Relaxed structures: Pb2HfTiO6

In Pb2HfTiO6, one Pb atom in 8 was replaced by Al or Sb. All runs used one cell of 40 atoms, in which the atoms and the lattice relaxed.

Al substituting for Pb in Pb2HfTiO6 (P4mm), 1 in 8, spin-polarized, relaxed in PBE:
{"group": "Imm2", "cell": {"a": 11.393, "b": 11.408, "c": 8.658}, "sites": [["Al", "2a", 0, 0, 0.4053], ["Hf", "4d", 0, 0.2507, 0.9731], ["Hf", "4d", 0, 0.2584, 0.4636], ["O", "4c", 0.2434, 0.5, 0.6878], ["O", "4c", 0.2481, 0.5, 0.1706], ["O", "4d", 0, 0.2524, 0.6952], ["O", "4d", 0, 0.2656, 0.1995], ["O", "8e", 0.114, 0.1115, 0.4251], ["O", "8e", 0.1272, 0.1211, 0.933], ["O", "8e", 0.1315, 0.3754, 0.9301], ["O", "8e", 0.1331, 0.3771, 0.4351], ["Pb", "2a", 0, 0, 0.7688], ["Pb", "2b", 0, 0.5, 0.2405], ["Pb", "2b", 0, 0.5, 0.7442], ["Pb", "8e", 0.2452, 0.2401, 0.7458], ["Ti", "4c", 0.2454, 0.5, 0.966], ["Ti", "4c", 0.2479, 0, 0.9876]]}

Sb substituting for Pb in Pb2HfTiO6 (P4mm), 1 in 8, spin-polarized, relaxed in PBE:
{"group": "Imm2", "cell": {"a": 11.387, "b": 11.389, "c": 8.683}, "sites": [["Hf", "4c", 0.243, 0, 0.279], ["Hf", "4c", 0.2491, 0.5, 0.2751], ["O", "4c", 0.2411, 0, 0.5479], ["O", "4c", 0.2499, 0, 0.0504], ["O", "4d", 0, 0.2476, 0.0629], ["O", "4d", 0, 0.2504, 0.5734], ["O", "8e", 0.1148, 0.3816, 0.8261], ["O", "8e", 0.1219, 0.3715, 0.3158], ["O", "8e", 0.1225, 0.1312, 0.3136], ["O", "8e", 0.1233, 0.1301, 0.8162], ["Pb", "2a", 0, 0, 0.5013], ["Pb", "2a", 0, 0, 0.9972], ["Pb", "2b", 0, 0.5, 0.492], ["Pb", "8e", 0.244, 0.252, 0.4983], ["Sb", "2b", 0, 0.5, 0.9499], ["Ti", "4d", 0, 0.2459, 0.7763], ["Ti", "4d", 0, 0.253, 0.2637]]}
